Relaxed structures: AlN

Films of AlN with (110) faces were cut to different thicknesses. Each has the bulk's composition, and bare surfaces. The in-plane lattice was held at the bulk's, and all atoms relaxed.

The (110) surface of AlN (F-43m), 12.4 Å film, relaxed in r2SCAN (VASP):
16
Lattice="4.3671 0 0 0 3.088 0 0 0 23.832" pbc="T T F"
N 1.151 0 6.529
Al 2.017 1.544 6.705
Al 0.014 0 8.006
N 3.306 1.544 8.046
N 1.104 0 9.595
Al 2.198 1.544 9.612
Al 0.018 0 11.138
N 3.293 1.544 11.145
N 1.109 0 12.687
Al 2.202 1.544 12.694
Al 0.015 0 14.22
N 3.287 1.544 14.237
N 1.122 0 15.786
Al 2.198 1.544 15.826
Al 4.201 0 17.127
N 3.334 1.544 17.303

The (110) surface of AlN (F-43m), 12.4 Å film, relaxed in PBEsol (VASP):
16
Lattice="4.3775 0 0 0 3.0954 0 0 0 23.832" pbc="T T F"
N 1.146 0 6.507
Al 2.02 1.548 6.697
Al 0.017 0 7.998
N 3.316 1.548 8.039
N 1.107 0 9.59
Al 2.204 1.548 9.606
Al 0.019 0 11.137
N 3.302 1.548 11.144
N 1.113 0 12.688
Al 2.208 1.548 12.695
Al 0.016 0 14.226
N 3.296 1.548 14.242
N 1.127 0 15.793
Al 2.206 1.548 15.834
Al 4.209 0 17.135
N 3.335 1.548 17.325

The (110) surface of AlN (F-43m), 15.5 Å film, relaxed in r2SCAN (VASP):
20
Lattice="4.3671 0 0 0 3.088 0 0 0 26.9269" pbc="T T F"
N 1.148 0 6.532
Al 2.014 1.544 6.709
Al 0.011 0 8.009
N 3.303 1.544 8.05
N 1.1 0 9.598
Al 2.195 1.544 9.615
Al 0.015 0 11.142
N 3.29 1.544 11.148
N 1.105 0 12.691
Al 2.196 1.544 12.693
Al 0.013 0 14.234
N 3.288 1.544 14.236
N 1.106 0 15.779
Al 2.198 1.544 15.785
Al 0.011 0 17.312
N 3.284 1.544 17.328
N 1.119 0 18.877
Al 2.195 1.544 18.918
Al 4.198 0 20.218
N 3.331 1.544 20.395

The (110) surface of AlN (F-43m), 15.5 Å film, relaxed in PBEsol (VASP):
20
Lattice="4.3775 0 0 0 3.0954 0 0 0 26.9269" pbc="T T F"
N 1.143 0 6.506
Al 2.016 1.548 6.697
Al 0.014 0 7.998
N 3.313 1.548 8.038
N 1.104 0 9.589
Al 2.201 1.548 9.605
Al 0.016 0 11.137
N 3.299 1.548 11.143
N 1.108 0 12.689
Al 2.203 1.548 12.691
Al 0.014 0 14.236
N 3.297 1.548 14.238
N 1.11 0 15.784
Al 2.205 1.548 15.79
Al 0.012 0 17.322
N 3.293 1.548 17.338
N 1.124 0 18.889
Al 2.202 1.548 18.929
Al 4.205 0 20.23
N 3.331 1.548 20.421
